Relaxed structures: VOCl

Sheets with different numbers of (001) layers were taken from layered VOCl, stacked as in the bulk. Each sheet stands free in vacuum, and its atoms and in-plane lattice relaxed.

VOCl (Pmmn), spin-polarized, relaxed in PBE+D3(BJ) (VASP):
{"group": "Pmmn", "origin": 2, "cell": {"a": 3.327, "b": 3.744, "c": 7.77}, "sites": [["Cl", "2a", 0.25, 0.25, 0.6681], ["O", "2a", 0.25, 0.25, 0.0497], ["V", "2b", 0.25, 0.75, 0.1179]]}

A sheet of VOCl (Pmmn), 1 layer, spin-polarized, relaxed in PBE+D3(BJ) (VASP):
6
Lattice="3.3241 0 0 0 3.7301 0 0 0 18.1567" pbc="T T F"
Cl 1.662 1.865 6.477
V 0 1.865 8.15
O 0 0 8.701
O 1.662 1.865 9.456
V 1.662 0 10.007
Cl 0 0 11.679

A sheet of VOCl (Pmmn), 2 layers, spin-polarized, relaxed in PBE+D3(BJ) (VASP):
12
Lattice="3.3259 0 0 0 3.7294 0 0 0 25.9253" pbc="T T F"
Cl 1.663 1.865 6.432
V 0 1.865 8.104
O 0 0 8.652
O 1.663 1.865 9.411
V 1.663 0 9.96
Cl 0 0 11.625
Cl 1.663 1.865 14.3
V 0 1.865 15.965
O 0 0 16.515
O 1.663 1.865 17.273
V 1.663 0 17.821
Cl 0 0 19.493
